Relaxed structures: TiNiGe

Films of TiNiGe were cut with (001) or (100) faces. Each has the bulk's composition, and bare surfaces. Indices refer to the conventional cell of the ordered crystal (Pnma). The in-plane lattice was held at the bulk's, and all atoms relaxed.

The (100) surface of TiNiGe (Pnma), 12.3 Å film, relaxed in PBEsol (VASP):
24
Lattice="3.7093 0 0 0 7.0743 0 0 0 25.0304" pbc="T T F"
Ti 0.927 5.679 6.793
Ge 2.782 4.337 7.623
Ge 0.927 0.825 7.813
Ni 0.927 3.095 7.931
Ni 2.782 6.625 8.587
Ti 2.782 2.108 9.263
Ti 0.927 4.941 9.563
Ni 0.927 0.411 10.275
Ge 0.927 2.711 11.006
Ge 2.782 6.227 10.958
Ni 2.782 3.964 11.642
Ti 2.782 1.342 12.343
Ti 0.927 5.732 12.687
Ni 0.927 3.111 13.389
Ge 2.782 4.364 14.024
Ge 0.927 0.847 14.073
Ni 2.782 6.664 14.755
Ti 2.782 2.133 15.468
Ti 0.927 4.966 15.768
Ni 0.927 0.449 16.444
Ni 2.782 3.98 17.1
Ge 2.782 6.25 17.218
Ge 0.927 2.737 17.408
Ti 2.782 1.396 18.237
